Relaxed structures: RbF

Films of RbF with (001) faces were cut to different thicknesses. Each has the bulk's composition, and bare surfaces. The in-plane lattice was held at the bulk's, and all atoms relaxed.

The (001) surface of RbF (Fm-3m), 5.5 Å film, relaxed in LDA (GPAW):
4
Lattice="3.8656 0 0 0 3.8656 0 0 0 15.7337" pbc="T T F"
Rb 1.933 1.933 6.489
F 0 0 6.59
F 1.933 1.933 9.143
Rb 0 0 9.245
